Relaxed structures: In2Al2P3Sb

In In2Al2P3Sb, every Sb atom was replaced by As or Bi. Each began in the structure of In2Al2P3Sb, and the atoms and the lattice relaxed within its symmetry.

In2Al2P3Sb (Amm2), relaxed in r2SCAN (our DFT code):
{"group": "Amm2", "cell": {"a": 4.149, "b": 8.241, "c": 11.742}, "sites": [["Al", "2b", 0.5, 0, 0.5148], ["Al", "2b", 0.5, 0, 0.9983], ["In", "4d", 0, 0.2371, 0.7433], ["P", "2a", 0, 0, 0.8862], ["P", "4e", 0.5, 0.2488, 0.1148], ["Sb", "2a", 0, 0, 0.3845]]}

In2Al2P3Sb (Amm2), relaxed in LDA (CP2K):
{"group": "Amm2", "cell": {"a": 4.107, "b": 8.161, "c": 11.586}, "sites": [["Al", "2b", 0.5, 0, 0.5146], ["Al", "2b", 0.5, 0, 0.9983], ["In", "4d", 0, 0.237, 0.7434], ["P", "2a", 0, 0, 0.8862], ["P", "4e", 0.5, 0.2487, 0.1148], ["Sb", "2a", 0, 0, 0.3845]]}

In2Al2P3As (Amm2), relaxed in r2SCAN (our DFT code):
{"group": "Amm2", "cell": {"a": 4.059, "b": 8.09, "c": 11.485}, "sites": [["Al", "2b", 0.5, 0, 0.5043], ["Al", "2b", 0.5, 0, 0.9995], ["As", "2a", 0, 0, 0.386], ["In", "4d", 0, 0.2458, 0.7479], ["P", "2a", 0, 0, 0.8864], ["P", "4e", 0.5, 0.2495, 0.114]]}

In2Al2P3Bi (Amm2), relaxed in PBEsol (our DFT code):
{"group": "Amm2", "cell": {"a": 4.165, "b": 8.272, "c": 11.787}, "sites": [["Al", "2b", 0.5, 0, 0.5195], ["Al", "2b", 0.5, 0, 0.9973], ["Bi", "2a", 0, 0, 0.3843], ["In", "4d", 0, 0.2338, 0.7415], ["P", "2a", 0, 0, 0.8856], ["P", "4e", 0.5, 0.2477, 0.1152]]}

In2Al2P3Bi (Amm2), relaxed in LDA (CP2K):
{"group": "Amm2", "cell": {"a": 4.136, "b": 8.208, "c": 11.673}, "sites": [["Al", "2b", 0.5, 0, 0.5176], ["Al", "2b", 0.5, 0, 0.9981], ["Bi", "2a", 0, 0, 0.3842], ["In", "4d", 0, 0.2338, 0.7419], ["P", "2a", 0, 0, 0.8863], ["P", "4e", 0.5, 0.2487, 0.115]]}

In2Al2P3As (Amm2), held on the lattice of In2Al2P3Sb, relaxed in r2SCAN (our DFT code):
{"group": "Amm2", "cell": {"a": 4.149, "b": 8.241, "c": 11.742}, "sites": [["Al", "2b", 0.5, 0, 0.5042], ["Al", "2b", 0.5, 0, 0.9994], ["As", "2a", 0, 0, 0.3859], ["In", "4d", 0, 0.246, 0.7478], ["P", "2a", 0, 0, 0.8861], ["P", "4e", 0.5, 0.2498, 0.1144]]}

In2Al2P3As (Amm2), held on the lattice of In2Al2P3Sb, relaxed in PBEsol (our DFT code):
{"group": "Amm2", "cell": {"a": 4.137, "b": 8.219, "c": 11.674}, "sites": [["Al", "2b", 0.5, 0, 0.5045], ["Al", "2b", 0.5, 0, 0.9993], ["As", "2a", 0, 0, 0.3856], ["In", "4d", 0, 0.2459, 0.7477], ["P", "2a", 0, 0, 0.8857], ["P", "4e", 0.5, 0.2497, 0.1147]]}
